Relaxed structures: Mn3Pd4In

In Mn3Pd4In, every Pd atom was replaced by Ag, Pt or Au. Each began in the structure of Mn3Pd4In, and the atoms and the lattice relaxed within its symmetry.

Mn3Ag4In (I4/mmm), held on the lattice of Mn3Pd4In, spin-polarized, relaxed in PBEsol (VASP):
{"group": "I4/mmm", "cell": {"a": 4.119, "c": 14.138}, "sites": [["Ag", "8g", 0, 0.5, 0.1303], ["In", "2b", 0, 0, 0.5], ["Mn", "2a", 0, 0, 0], ["Mn", "4e", 0, 0, 0.2518]]}
